Relaxed structures: WMoS2Se2

Biaxial strain was applied to WMoS2Se2 in the (001) plane. Positive strain is tensile. Indices refer to the conventional cell of the ordered crystal (Pm). The atoms and the rest of the lattice relaxed, so that the only stress is the imposed one.

WMoS2Se2 (Pm), +1% biaxial strain in the (001) plane, relaxed in r2SCAN+D3(BJ) (VASP):
{"group": "Pm", "cell": {"a": 5.654, "b": 3.266, "c": 12.7, "beta": 90.02}, "sites": [["Mo", "1a", 0.6717, 0, 0.7546], ["Mo", "1b", 0.8342, 0.5, 0.2453], ["S", "1a", 0.6646, 0, 0.1266], ["S", "1b", 0.1663, 0.5, 0.1242], ["S", "1b", 0.1668, 0.5, 0.365], ["S", "1b", 0.8347, 0.5, 0.8741], ["Se", "1a", 0.3338, 0, 0.6242], ["Se", "1a", 0.3348, 0, 0.8867], ["Se", "1a", 0.6652, 0, 0.3778], ["Se", "1b", 0.8342, 0.5, 0.6214], ["W", "1a", 0.3304, 0, 0.2448], ["W", "1b", 0.1632, 0.5, 0.7553]]}

WMoS2Se2 (Pm), +1% biaxial strain in the (001) plane, relaxed in rev-vdW-DF2 (VASP):
{"group": "Pm", "cell": {"a": 5.655, "b": 3.267, "c": 12.713, "beta": 90.03}, "sites": [["Mo", "1a", 0.6716, 0, 0.7547], ["Mo", "1b", 0.8342, 0.5, 0.2453], ["S", "1a", 0.6648, 0, 0.1256], ["S", "1b", 0.1659, 0.5, 0.1232], ["S", "1b", 0.1665, 0.5, 0.3661], ["S", "1b", 0.8345, 0.5, 0.8751], ["Se", "1a", 0.3341, 0, 0.6225], ["Se", "1a", 0.3353, 0, 0.8882], ["Se", "1a", 0.6656, 0, 0.3792], ["Se", "1b", 0.834, 0.5, 0.6199], ["W", "1a", 0.3302, 0, 0.2448], ["W", "1b", 0.1635, 0.5, 0.7553]]}

WMoS2Se2 (Pm), +2% biaxial strain in the (001) plane, relaxed in r2SCAN+D3(BJ) (VASP):
{"group": "Pm", "cell": {"a": 5.71, "b": 3.299, "c": 12.649, "beta": 90.02}, "sites": [["Mo", "1a", 0.6722, 0, 0.7546], ["Mo", "1b", 0.8343, 0.5, 0.2454], ["S", "1a", 0.6642, 0, 0.127], ["S", "1b", 0.1666, 0.5, 0.1245], ["S", "1b", 0.1669, 0.5, 0.3648], ["S", "1b", 0.8349, 0.5, 0.8738], ["Se", "1a", 0.3337, 0, 0.6246], ["Se", "1a", 0.3347, 0, 0.8862], ["Se", "1a", 0.665, 0, 0.3775], ["Se", "1b", 0.8344, 0.5, 0.6216], ["W", "1a", 0.3302, 0, 0.2449], ["W", "1b", 0.1628, 0.5, 0.7553]]}

WMoS2Se2 (Pm), +2% biaxial strain in the (001) plane, relaxed in rev-vdW-DF2 (VASP):
{"group": "Pm", "cell": {"a": 5.711, "b": 3.3, "c": 12.658, "beta": 90.04}, "sites": [["Mo", "1a", 0.6721, 0, 0.7546], ["Mo", "1b", 0.8343, 0.5, 0.2453], ["S", "1a", 0.6644, 0, 0.126], ["S", "1b", 0.166, 0.5, 0.1234], ["S", "1b", 0.1665, 0.5, 0.3659], ["S", "1b", 0.8348, 0.5, 0.8748], ["Se", "1a", 0.3341, 0, 0.623], ["Se", "1a", 0.3353, 0, 0.8878], ["Se", "1a", 0.6653, 0, 0.3789], ["Se", "1b", 0.8341, 0.5, 0.6201], ["W", "1a", 0.3299, 0, 0.2449], ["W", "1b", 0.1632, 0.5, 0.7553]]}

WMoS2Se2 (Pm), +3% biaxial strain in the (001) plane, relaxed in r2SCAN+D3(BJ) (VASP):
{"group": "Pm", "cell": {"a": 5.766, "b": 3.331, "c": 12.602, "beta": 90.02}, "sites": [["Mo", "1a", 0.6726, 0, 0.7546], ["Mo", "1b", 0.8344, 0.5, 0.2454], ["S", "1a", 0.6639, 0, 0.1274], ["S", "1b", 0.1668, 0.5, 0.1248], ["S", "1b", 0.1671, 0.5, 0.3645], ["S", "1b", 0.8352, 0.5, 0.8734], ["Se", "1a", 0.3336, 0, 0.6251], ["Se", "1a", 0.3345, 0, 0.8857], ["Se", "1a", 0.6649, 0, 0.3772], ["Se", "1b", 0.8345, 0.5, 0.6218], ["W", "1a", 0.33, 0, 0.2449], ["W", "1b", 0.1625, 0.5, 0.7553]]}

WMoS2Se2 (Pm), +3% biaxial strain in the (001) plane, relaxed in rev-vdW-DF2 (VASP):
{"group": "Pm", "cell": {"a": 5.767, "b": 3.332, "c": 12.602, "beta": 90.04}, "sites": [["Mo", "1a", 0.6725, 0, 0.7546], ["Mo", "1b", 0.8344, 0.5, 0.2453], ["S", "1a", 0.664, 0, 0.1263], ["S", "1b", 0.1662, 0.5, 0.1236], ["S", "1b", 0.1666, 0.5, 0.3657], ["S", "1b", 0.835, 0.5, 0.8745], ["Se", "1a", 0.3341, 0, 0.6234], ["Se", "1a", 0.3352, 0, 0.8874], ["Se", "1a", 0.6651, 0, 0.3786], ["Se", "1b", 0.8343, 0.5, 0.6203], ["W", "1a", 0.3296, 0, 0.2449], ["W", "1b", 0.1629, 0.5, 0.7553]]}

WMoS2Se2 (Pm), +3% biaxial strain in the (001) plane, other dimensions held, relaxed in r2SCAN+D3(BJ) (VASP):
{"group": "Pm", "cell": {"a": 5.766, "b": 3.331, "c": 12.751, "beta": 90.03}, "sites": [["Mo", "1a", 0.6729, 0, 0.7546], ["Mo", "1b", 0.834, 0.5, 0.2454], ["S", "1a", 0.6635, 0, 0.1287], ["S", "1b", 0.1665, 0.5, 0.126], ["S", "1b", 0.1667, 0.5, 0.3632], ["S", "1b", 0.8356, 0.5, 0.8721], ["Se", "1a", 0.3341, 0, 0.6265], ["Se", "1a", 0.3349, 0, 0.8844], ["Se", "1a", 0.6644, 0, 0.3758], ["Se", "1b", 0.8349, 0.5, 0.6232], ["W", "1a", 0.3297, 0, 0.2449], ["W", "1b", 0.1629, 0.5, 0.7553]]}

WMoS2Se2 (Pm), +3% biaxial strain in the (001) plane, other dimensions held, relaxed in rev-vdW-DF2 (VASP):
{"group": "Pm", "cell": {"a": 5.767, "b": 3.332, "c": 12.767, "beta": 90.03}, "sites": [["Mo", "1a", 0.6729, 0, 0.7545], ["Mo", "1b", 0.834, 0.5, 0.2454], ["S", "1a", 0.6637, 0, 0.1278], ["S", "1b", 0.1659, 0.5, 0.1251], ["S", "1b", 0.1662, 0.5, 0.3642], ["S", "1b", 0.8354, 0.5, 0.873], ["Se", "1a", 0.3345, 0, 0.6249], ["Se", "1a", 0.3355, 0, 0.8858], ["Se", "1a", 0.6647, 0, 0.3772], ["Se", "1b", 0.8347, 0.5, 0.6218], ["W", "1a", 0.3293, 0, 0.2449], ["W", "1b", 0.1633, 0.5, 0.7553]]}
